Relaxed structures: BeHgZnS3

Biaxial strain was applied to BeHgZnS3 in the (100) plane. Positive strain is tensile. Indices refer to the conventional cell of the ordered crystal (Imm2). The atoms and the rest of the lattice relaxed, so that the only stress is the imposed one.

BeHgZnS3 (Imm2), relaxed in r2SCAN+D4:
{"group": "Imm2", "cell": {"a": 3.722, "b": 3.732, "c": 16.717}, "sites": [["Be", "2b", 0, 0.5, 0.994], ["Hg", "2b", 0, 0.5, 0.6612], ["S", "2a", 0, 0, 0.2637], ["S", "2a", 0, 0, 0.5588], ["S", "2a", 0, 0, 0.9276], ["Zn", "2b", 0, 0.5, 0.3446]]}

BeHgZnS3 (Imm2), -1.5% biaxial strain in the (100) plane, relaxed in r2SCAN:
{"group": "Imm2", "cell": {"a": 3.692, "b": 3.786, "c": 16.51}, "sites": [["Be", "2a", 0, 0, 0.0057], ["Hg", "2a", 0, 0, 0.3378], ["S", "2b", 0, 0.5, 0.237], ["S", "2b", 0, 0.5, 0.5731], ["S", "2b", 0, 0.5, 0.9421], ["Zn", "2a", 0, 0, 0.6544]]}

BeHgZnS3 (Imm2), -1.5% biaxial strain in the (100) plane, relaxed in PBEsol:
{"group": "Imm2", "cell": {"a": 3.671, "b": 3.767, "c": 16.34}, "sites": [["Be", "2a", 0, 0, 0.0054], ["Hg", "2a", 0, 0, 0.3379], ["S", "2b", 0, 0.5, 0.2374], ["S", "2b", 0, 0.5, 0.5727], ["S", "2b", 0, 0.5, 0.9422], ["Zn", "2a", 0, 0, 0.6544]]}

BeHgZnS3 (Imm2), -1.5% biaxial strain in the (100) plane, relaxed in r2SCAN+D4:
{"group": "Imm2", "cell": {"a": 3.676, "b": 3.771, "c": 16.466}, "sites": [["Be", "2b", 0, 0.5, 0.0057], ["Hg", "2b", 0, 0.5, 0.3378], ["S", "2a", 0, 0, 0.237], ["S", "2a", 0, 0, 0.573], ["S", "2a", 0, 0, 0.9423], ["Zn", "2b", 0, 0.5, 0.6543]]}

BeHgZnS3 (Imm2), -0.75% biaxial strain in the (100) plane, relaxed in r2SCAN:
{"group": "Imm2", "cell": {"a": 3.72, "b": 3.761, "c": 16.636}, "sites": [["Be", "2b", 0, 0.5, 0.0058], ["Hg", "2b", 0, 0.5, 0.3383], ["S", "2a", 0, 0, 0.2366], ["S", "2a", 0, 0, 0.5728], ["S", "2a", 0, 0, 0.9416], ["Zn", "2b", 0, 0.5, 0.6549]]}

BeHgZnS3 (Imm2), -0.75% biaxial strain in the (100) plane, relaxed in PBEsol:
{"group": "Imm2", "cell": {"a": 3.699, "b": 3.742, "c": 16.465}, "sites": [["Be", "2a", 0, 0, 0.0056], ["Hg", "2a", 0, 0, 0.3384], ["S", "2b", 0, 0.5, 0.2371], ["S", "2b", 0, 0.5, 0.5724], ["S", "2b", 0, 0.5, 0.9416], ["Zn", "2a", 0, 0, 0.6549]]}

BeHgZnS3 (Imm2), -0.75% biaxial strain in the (100) plane, relaxed in r2SCAN+D4:
{"group": "Imm2", "cell": {"a": 3.704, "b": 3.746, "c": 16.592}, "sites": [["Be", "2a", 0, 0, 0.0058], ["Hg", "2a", 0, 0, 0.3383], ["S", "2b", 0, 0.5, 0.2366], ["S", "2b", 0, 0.5, 0.5727], ["S", "2b", 0, 0.5, 0.9417], ["Zn", "2a", 0, 0, 0.6549]]}

BeHgZnS3 (Imm2), +0.75% biaxial strain in the (100) plane, relaxed in r2SCAN:
{"group": "Imm2", "cell": {"a": 3.717, "b": 3.776, "c": 16.888}, "sites": [["Be", "2b", 0, 0.5, 0.994], ["Hg", "2b", 0, 0.5, 0.6607], ["S", "2a", 0, 0, 0.264], ["S", "2a", 0, 0, 0.5594], ["S", "2a", 0, 0, 0.9277], ["Zn", "2b", 0, 0.5, 0.3441]]}

BeHgZnS3 (Imm2), +0.75% biaxial strain in the (100) plane, relaxed in PBEsol:
{"group": "Imm2", "cell": {"a": 3.694, "b": 3.755, "c": 16.713}, "sites": [["Be", "2a", 0, 0, 0.9942], ["Hg", "2a", 0, 0, 0.6606], ["S", "2b", 0, 0.5, 0.2636], ["S", "2b", 0, 0.5, 0.5595], ["S", "2b", 0, 0.5, 0.9281], ["Zn", "2a", 0, 0, 0.344]]}

BeHgZnS3 (Imm2), +0.75% biaxial strain in the (100) plane, relaxed in r2SCAN+D4:
{"group": "Imm2", "cell": {"a": 3.7, "b": 3.76, "c": 16.843}, "sites": [["Be", "2a", 0, 0, 0.994], ["Hg", "2a", 0, 0, 0.6607], ["S", "2b", 0, 0.5, 0.264], ["S", "2b", 0, 0.5, 0.5593], ["S", "2b", 0, 0.5, 0.9278], ["Zn", "2a", 0, 0, 0.3441]]}

BeHgZnS3 (Imm2), +1.5% biaxial strain in the (100) plane, relaxed in r2SCAN:
{"group": "Imm2", "cell": {"a": 3.696, "b": 3.804, "c": 17.013}, "sites": [["Be", "2a", 0, 0, 0.9939], ["Hg", "2a", 0, 0, 0.6603], ["S", "2b", 0, 0.5, 0.2642], ["S", "2b", 0, 0.5, 0.5599], ["S", "2b", 0, 0.5, 0.9279], ["Zn", "2a", 0, 0, 0.3437]]}

BeHgZnS3 (Imm2), +1.5% biaxial strain in the (100) plane, relaxed in PBEsol:
{"group": "Imm2", "cell": {"a": 3.673, "b": 3.783, "c": 16.838}, "sites": [["Be", "2b", 0, 0.5, 0.9941], ["Hg", "2b", 0, 0.5, 0.6601], ["S", "2a", 0, 0, 0.2639], ["S", "2a", 0, 0, 0.56], ["S", "2a", 0, 0, 0.9283], ["Zn", "2b", 0, 0.5, 0.3436]]}

BeHgZnS3 (Imm2), +1.5% biaxial strain in the (100) plane, relaxed in r2SCAN+D4:
{"group": "Imm2", "cell": {"a": 3.68, "b": 3.788, "c": 16.968}, "sites": [["Be", "2a", 0, 0, 0.9939], ["Hg", "2a", 0, 0, 0.6603], ["S", "2b", 0, 0.5, 0.2643], ["S", "2b", 0, 0.5, 0.5598], ["S", "2b", 0, 0.5, 0.928], ["Zn", "2a", 0, 0, 0.3437]]}

BeHgZnS3 (Imm2), +1.5% biaxial strain in the (100) plane, other dimensions held, relaxed in r2SCAN:
{"group": "Imm2", "cell": {"a": 3.738, "b": 3.804, "c": 17.013}, "sites": [["Be", "2a", 0, 0, 0.994], ["Hg", "2a", 0, 0, 0.6608], ["S", "2b", 0, 0.5, 0.2639], ["S", "2b", 0, 0.5, 0.5597], ["S", "2b", 0, 0.5, 0.9276], ["Zn", "2a", 0, 0, 0.344]]}

BeHgZnS3 (Imm2), +1.5% biaxial strain in the (100) plane, other dimensions held, relaxed in PBEsol:
{"group": "Imm2", "cell": {"a": 3.717, "b": 3.783, "c": 16.838}, "sites": [["Be", "2b", 0, 0.5, 0.9942], ["Hg", "2b", 0, 0.5, 0.6606], ["S", "2a", 0, 0, 0.2635], ["S", "2a", 0, 0, 0.5598], ["S", "2a", 0, 0, 0.9279], ["Zn", "2b", 0, 0.5, 0.3439]]}

BeHgZnS3 (Imm2), +1.5% biaxial strain in the (100) plane, other dimensions held, relaxed in r2SCAN+D4:
{"group": "Imm2", "cell": {"a": 3.722, "b": 3.788, "c": 16.968}, "sites": [["Be", "2b", 0, 0.5, 0.994], ["Hg", "2b", 0, 0.5, 0.6607], ["S", "2a", 0, 0, 0.264], ["S", "2a", 0, 0, 0.5596], ["S", "2a", 0, 0, 0.9277], ["Zn", "2b", 0, 0.5, 0.344]]}
